Relaxed structures: CsRbGe2Br6

In CsRbGe2Br6, every Rb atom was replaced by Na or K. Each began in the structure of CsRbGe2Br6, and the atoms and the lattice relaxed within its symmetry.

CsRbGe2Br6 (Pm), relaxed in r2SCAN (VASP):
{"group": "Pm", "cell": {"a": 6.274, "b": 7.526, "c": 8.279, "beta": 106.19}, "sites": [["Br", "1a", 0.3247, 0, 0.8529], ["Br", "1b", 0.671, 0.5, 0.1264], ["Br", "2c", 0.1906, 0.2559, 0.322], ["Br", "2c", 0.8091, 0.2508, 0.6889], ["Cs", "1a", 0.68, 0, 0.2896], ["Ge", "1a", 0.9439, 0, 0.8872], ["Ge", "1b", 0.064, 0.5, 0.1149], ["Rb", "1b", 0.3169, 0.5, 0.707]]}

CsNaGe2Br6 (Pm), relaxed in PBEsol (GPAW):
{"group": "Pm", "cell": {"a": 5.975, "b": 7.678, "c": 7.774, "beta": 110.78}, "sites": [["Br", "1a", 0.3492, 0, 0.8482], ["Br", "1b", 0.5987, 0.5, 0.0763], ["Br", "2c", 0.1773, 0.2617, 0.3258], ["Br", "2c", 0.8187, 0.2613, 0.7165], ["Cs", "1a", 0.6827, 0, 0.3183], ["Ge", "1a", 0.9828, 0, 0.9253], ["Ge", "1b", 0.0253, 0.5, 0.081], ["Na", "1b", 0.3694, 0.5, 0.6661]]}

CsKGe2Br6 (Pm), relaxed in PBEsol (GPAW):
{"group": "Pm", "cell": {"a": 6.059, "b": 7.59, "c": 7.899, "beta": 108.11}, "sites": [["Br", "1a", 0.3491, 0, 0.8581], ["Br", "1b", 0.6357, 0.5, 0.1089], ["Br", "2c", 0.183, 0.2547, 0.3061], ["Br", "2c", 0.8203, 0.2581, 0.712], ["Cs", "1a", 0.6888, 0, 0.3127], ["Ge", "1a", 0.9737, 0, 0.9204], ["Ge", "1b", 0.0346, 0.5, 0.0804], ["K", "1b", 0.3116, 0.5, 0.6833]]}

CsKGe2Br6 (Pm), held on the lattice of CsRbGe2Br6, relaxed in r2SCAN (VASP):
{"group": "Pm", "cell": {"a": 6.273, "b": 7.526, "c": 8.282, "beta": 106.23}, "sites": [["Br", "1a", 0.3273, 0, 0.8508], ["Br", "1b", 0.6647, 0.5, 0.1156], ["Br", "2c", 0.185, 0.2578, 0.3297], ["Br", "2c", 0.8139, 0.2529, 0.689], ["Cs", "1a", 0.6729, 0, 0.2897], ["Ge", "1a", 0.9467, 0, 0.8856], ["Ge", "1b", 0.0649, 0.5, 0.1189], ["K", "1b", 0.3256, 0.5, 0.702]]}

CsKGe2Br6 (Pm), held on the lattice of CsRbGe2Br6, relaxed in PBEsol (GPAW):
{"group": "Pm", "cell": {"a": 6.159, "b": 7.601, "c": 7.957, "beta": 107.84}, "sites": [["Br", "1a", 0.3469, 0, 0.8599], ["Br", "1b", 0.6391, 0.5, 0.1079], ["Br", "2c", 0.1781, 0.2548, 0.3058], ["Br", "2c", 0.8245, 0.2571, 0.7119], ["Cs", "1a", 0.6841, 0, 0.3117], ["Ge", "1a", 0.975, 0, 0.9185], ["Ge", "1b", 0.0332, 0.5, 0.0826], ["K", "1b", 0.3165, 0.5, 0.6839]]}
